Relaxed structures: ScAl2N3

One point defect at a time was put into ScAl2N3: N vacancy (next to 1 Al and 3 Sc); Sc vacancy; N-on-Al antisite (site 2 of 2). The perfect cell has 24 atoms. Its lattice was held, and the atoms relaxed.

A neutral N vacancy (next to 1 Al and 3 Sc) in ScAl2N3 (P3m1), 24-atom cell, spin-polarized, relaxed in PBEsol (VASP):
{"group": "P3m1", "cell": {"a": 6.386, "c": 7.953}, "sites": [["Al", "1a", 0, 0, 0.6601], ["Al", "1c", "2/3", "1/3", 0.342], ["Al", "3d", 0.1662, 0.3324, 0.3428], ["Al", "3d", 0.5002, 0.0005, 0.6588], ["N", "1b", "1/3", "2/3", 0.2706], ["N", "1c", "2/3", "1/3", 0.5823], ["N", "3d", 0.1668, 0.3337, 0.5831], ["N", "3d", 0.3338, 0.1669, 0.2658], ["N", "3d", 0.5001, 0.0003, 0.898], ["Sc", "1b", "1/3", "2/3", 0.0043], ["Sc", "3d", 0.3281, 0.1641, 0.9997]]}

A neutral Sc vacancy in ScAl2N3 (P3m1), 24-atom cell, spin-polarized, relaxed in PBEsol (VASP):
{"group": "P3m1", "cell": {"a": 6.386, "c": 7.953}, "sites": [["Al", "1b", "1/3", "2/3", 0.3419], ["Al", "1c", "2/3", "1/3", 0.6588], ["Al", "3d", 0.1659, 0.3318, 0.6554], ["Al", "3d", 0.3373, 0.1686, 0.3436], ["N", "1a", 0, 0, 0.2963], ["N", "1b", "1/3", "2/3", 0.5804], ["N", "1c", "2/3", "1/3", 0.8936], ["N", "3d", 0.1777, 0.3554, 0.8888], ["N", "3d", 0.3338, 0.1669, 0.5826], ["N", "3d", 0.5003, 0.0007, 0.2702], ["Sc", "3d", 0.502, 0.0039, 0.0023]]}

A neutral N-on-Al antisite (site 2 of 2) in ScAl2N3 (P3m1), 24-atom cell, relaxed in PBEsol (VASP):
{"group": "P3m1", "cell": {"a": 6.386, "c": 7.953}, "sites": [["Al", "1c", "2/3", "1/3", 0.3437], ["Al", "3d", 0.1667, 0.3334, 0.3479], ["Al", "3d", 0.5004, 0.0009, 0.6579], ["N", "1a", 0, 0, 0.6943], ["N", "1a", 0, 0, 0.8552], ["N", "1b", "1/3", "2/3", 0.263], ["N", "1c", "2/3", "1/3", 0.5831], ["N", "3d", 0.1793, 0.3586, 0.5832], ["N", "3d", 0.3318, 0.1659, 0.2645], ["N", "3d", 0.502, 0.004, 0.9004], ["Sc", "1b", "1/3", "2/3", 0.0019], ["Sc", "3d", 0.3327, 0.1663, 0.9991]]}
